Relaxed structures: Bi2Te2O7

In Bi2Te2O7, a fraction x of the Bi atoms was replaced by Sb. Every composition used one cell of 11 atoms with 2 of these sites, and the atoms and the lattice relaxed.

Bi2Te2O7 (C2/m), relaxed in HSE06 (VASP):
{"group": "C2/m", "cell": {"a": 8.078, "b": 8.014, "c": 5.992, "beta": 98.66}, "sites": [["Bi", "4g", 0, 0.2832, 0], ["O", "2c", 0, 0, 0.5], ["O", "4i", 0.0009, 0.5, 0.7789], ["O", "8j", 0.231, 0.182, 0.7809], ["Te", "4i", 0.2456, 0, 0.5863]]}

Bi2Te2O7 (C2/m), relaxed in PBEsol (VASP):
{"group": "C2/m", "cell": {"a": 8.13, "b": 7.712, "c": 5.699, "beta": 97.3}, "sites": [["Bi", "4g", 0, 0.2713, 0], ["O", "2c", 0, 0, 0.5], ["O", "4i", 0.0011, 0.5, 0.2356], ["O", "8j", 0.2346, 0.194, 0.7718], ["Te", "4i", 0.2498, 0, 0.5636]]}

BiSbTe2O7 (C2), relaxed in PBEsol (VASP):
{"group": "C2", "cell": {"a": 8.086, "b": 7.613, "c": 5.714, "beta": 98.53}, "sites": [["Bi", "2a", 0, 0.7348, 0], ["O", "2b", 0, 0.9727, 0.5], ["O", "4c", 0.0077, 0.4943, 0.7728], ["O", "4c", 0.2369, 0.2014, 0.7496], ["O", "4c", 0.2418, 0.8138, 0.7964], ["Sb", "2a", 0, 0.2838, 0], ["Te", "4c", 0.2494, 0.9949, 0.562]]}

BiSbTe2O7 (C2), relaxed in r2SCAN (VASP):
{"group": "C2", "cell": {"a": 8.121, "b": 7.75, "c": 5.867, "beta": 99.83}, "sites": [["Bi", "2a", 0, 0.7289, 0], ["O", "2b", 0, 0.9756, 0.5], ["O", "4c", 0.0105, 0.4926, 0.781], ["O", "4c", 0.2387, 0.1948, 0.7496], ["O", "4c", 0.2401, 0.8217, 0.8029], ["Sb", "2a", 0, 0.2901, 0], ["Te", "4c", 0.2464, 0.9936, 0.5722]]}

Sb2Te2O7 (C2/m), unstable to distortion according to a learned potential, relaxed in HSE06 (VASP) (doubtful: two programs disagree under PBEsol):
{"group": "C2/m", "cell": {"a": 8.103, "b": 7.89, "c": 6.05, "beta": 101.37}, "sites": [["O", "2c", 0, 0, 0.5], ["O", "4i", 0.0273, 0.5, 0.8001], ["O", "8j", 0.2475, 0.182, 0.7745], ["Sb", "4g", 0, 0.2961, 0], ["Te", "4i", 0.2433, 0, 0.576]]}

Sb2Te2O7 (C2/m), unstable to distortion according to a learned potential, relaxed in PBEsol (VASP) (doubtful: two programs disagree under PBEsol):
{"group": "C2/m", "cell": {"a": 8.029, "b": 7.511, "c": 5.762, "beta": 98.94}, "sites": [["O", "2c", 0, 0, 0.5], ["O", "4i", 0.0169, 0.5, 0.7835], ["O", "8j", 0.2443, 0.1965, 0.7729], ["Sb", "4g", 0, 0.2791, 0], ["Te", "4i", 0.2492, 0, 0.5615]]}

Sb2Te2O7 (C2/m), unstable to distortion according to a learned potential, relaxed in r2SCAN (VASP) (doubtful: two programs disagree under PBEsol):
{"group": "C2/m", "cell": {"a": 8.131, "b": 7.678, "c": 5.906, "beta": 100.77}, "sites": [["O", "2c", 0, 0, 0.5], ["O", "4i", 0.0246, 0.5, 0.7938], ["O", "8j", 0.2475, 0.188, 0.7733], ["Sb", "4g", 0, 0.2885, 0], ["Te", "4i", 0.2442, 0, 0.5668]]}
